Crystal record: NiFeCo6 (Cmmm)

NiFeCo6 was modelled from MnFeCo6 (Cmmm; itself made from FeCo3 by substitution) by replacing Mn by Ni.

How was it computed?
PBEsol: plane-wave DFT, gave the structure
PET-OMat-S: machine-learned potential, relaxed for itself
r2SCAN: meta-GGA DFT, relaxed for itself

Computing times, on virtual CPUs of a shared AMD EPYC server
Method | k-points | One run
PBEsol | 9×9×16 | 1.8 min on 2 CPUs
r2SCAN | 9×9×16 | 1.8 min on 2 CPUs
PET-OMat-S | n/a | 1 s on 1 CPU
PBEsol+DMFT (w2dynamics) | 14×8×8 | not given
One run is the wall time to compute the 8-atom cell from scratch, at fixed geometry with those k-points, plus any analysis of its bands, orbitals and charges, which differs between methods. DMFT's k-points and times are for primitive cells, which can have fewer atoms, and one run covers its bands and all the iterations of its loop.

Bulk NiFeCo6 was computed with parallel spins. At its relaxed geometry under PBEsol, the lower of two antiparallel starts ends about 40 meV per magnetic atom higher, and no other order was tried.

What does the calculation predict?
Property | Method and value
Formation energy (eV/atom) | PBEsol gives 0.020, PET-OMat-S gives 0.011, r2SCAN gives −0.021
Spin moment per atom (μB) | PBEsol gives 1.60, r2SCAN gives 1.82
Volume per atom (Å³) | PBEsol gives 10.51, PET-OMat-S gives 10.96, r2SCAN gives 10.91
Bulk modulus (GPa) | PBEsol gives 232, PET-OMat-S gives 175, r2SCAN gives 207

It has no band gap in PBEsol, and the states at the Fermi level are mainly Co d. The hybrid HSE06 in a DFT program has no result, as it relaxes the crystal to another structure. The hybrid HSE03 in a DFT program has no result, as it relaxes the crystal to another structure. Dynamical mean-field theory (PBEsol+DMFT in w2dynamics; U = 7.3 eV and J = 0.88 eV on Co d; U = 6.6 eV and J = 0.82 eV on Fe d; U = 8.5 eV and J = 0.93 eV on Ni d) describes the paramagnet at 600 K. Such results depend on U and J. The paramagnet is a metal whose carriers scatter off the localised d electrons of Fe, so no mass enhancement is given. It has unscreened d moments of up to 1.8 μB.

What is known of its stability?
At 0 K, PBEsol finds no imaginary vibration at the zone centre.

Where are the atoms?
data_NiFeCo6
_symmetry_space_group_name_H-M 'Cmmm'
_symmetry_Int_Tables_number 65
_cell_length_a 4.931
_cell_length_b 13.886
_cell_length_c 2.456
_cell_angle_alpha 90
_cell_angle_beta 90
_cell_angle_gamma 90
loop_
_atom_site_label
_atom_site_fract_x
_atom_site_fract_y
_atom_site_fract_z
Ni1 0 0.5 0
Fe1 0 0 0
Co1 0.2517 0.1265 0.5
Co2 0 0.2489 0